Monoclinic Ba3ScVO6 from first principles

The starting structure is that of Sr3ScNiO6 (R-3c), with Ni replaced by V, and Sr replaced by Ba.

VASP relaxed the atoms and the lattice in PBE+U, with PBE PAW potentials (O, Sc_sv, V_pv, Ba_sv_GW), a 520 eV cutoff, Gaussian smearing of 0.05 eV, U = 3.25 eV on V d and 3×3×3 k-points along the computed cell's own vectors. r2SCAN was run once at that geometry, with no U, from the same starting spins. The spins are collinear and spin–orbit coupling is left out, so no moment has an orbital part. An atom's moment is the part within a sphere round it, so the atoms' moments needn't add up to the cell's. In a test, such moments on V to Ni lay typically 0.2 to 0.4 μB from measured ordered moments. In a test, a search of spin orders like the one below ended with antiparallel spins for three in four known antiferromagnets, and with parallel ones for seven in eight ferromagnets.

Computing times, on virtual CPUs of a shared Intel Xeon server
Method | k-points | Work | Runs | Total CPU time
PBE+U (VASP) | 3×3×3 | 1 cell of 22 atoms, relaxed | 15 | 9.1 h
r2SCAN (VASP) | 3×3×3 | 1 cell of 22 atoms, fixed geometry | 1 | 2.2 h
A total includes any relaxation, mostly from another method's geometry, and further runs for band edges, spin states, other properties or references, whose cells and meshes can differ.

The relaxed crystal lies within 0.1 Å of the higher symmetry R-3c. In a test of crystals so near a higher symmetry, about one in twenty had stopped over 1 meV per atom short of its minimum. The PBE+U formation energy is against the pure elements, each relaxed by the same method but with no U on V. It includes the fitted corrections of Wang et al. (2021) that the Materials Project uses: −0.687 eV for each O and −1.700 eV for each V. In a test on known compounds, such values lay typically 0.05 eV per atom from measured enthalpies, and over 0.18 in one case of ten. It doesn't show whether the crystal is stable against other compounds.

Property | Method and value
Net spin moment of the 22-atom cell | PBE+U gives 4.00 μB, r2SCAN gives 4.00 μB
Formation energy | PBE+U gives −3.155 eV/atom
Volume | PBE+U gives 15.87 Å³ per atom

In PBE+U the state given has parallel spins, and a gap at the computed k-points. Its spins started with sizes of 3 μB on V. The crystal was first relaxed from a start with parallel spins, and one other pattern of signs was then tried at that geometry. The first state was taken further. The other had antiparallel spins that cancel, and lay 18 meV per atom of V above it. An order that wasn't tried may lie lower. While the symmetry was kept, the lowest of these states had partly filled d levels and no gap. So it was relaxed again with no symmetry, which lets the d orbitals fill otherwise. That lowered it by 46 meV per atom, and gave the structure and values here. The orders weren't compared again. Any distortions of under 0.02 Å were then averaged out. The crystal started in the space group R-3c and ended in C2/c. That change may belong to this one state at 0 K, and need not be seen in a sample.

The crystal is monoclinic (C2/c). Its 22-atom cell in POSCAR format:
Ba3ScVO6
1.0
5.1891 2.9784 3.7714
-5.1686 2.9841 3.7387
0.0152 -5.9831 3.7714
O Sc V Ba
12 2 2 6
Direct
0.2782 0.0978 0.9733
0.1004 0.9756 0.285
0.9708 0.2772 0.0968
0.5258 0.4005 0.2209
0.4023 0.2211 0.5283
0.2142 0.5227 0.3987
0.7198 0.9005 0.0269
0.8976 0.0227 0.7153
0.0271 0.7211 0.9034
0.4722 0.5978 0.7793
0.7838 0.4756 0.6016
0.5957 0.7772 0.472
0.2481 0.2491 0.251
0.7499 0.7491 0.7492
0.999 0.9991 0.0001
0.499 0.4991 0.5001
0.8866 0.6086 0.2521
0.247 0.8896 0.6125
0.751 0.1086 0.3877
0.1114 0.3896 0.7481
0.6119 0.2491 0.8872
0.3861 0.7491 0.1131

Spin moments in μB, in the same order of atoms:
PBE+U: −0.01 0.00 −0.01 −0.01 −0.01 0.00 −0.01 0.00 −0.01 −0.01 0.00 −0.01 0.02 0.02 1.82 1.82 0.00 0.00 0.00 0.00 0.00 0.00
r2SCAN: 0.00 −0.01 −0.02 −0.01 −0.01 0.01 0.00 −0.01 −0.02 −0.01 0.01 −0.01 0.04 0.04 1.78 1.73 0.00 0.00 0.00 0.00 0.00 0.00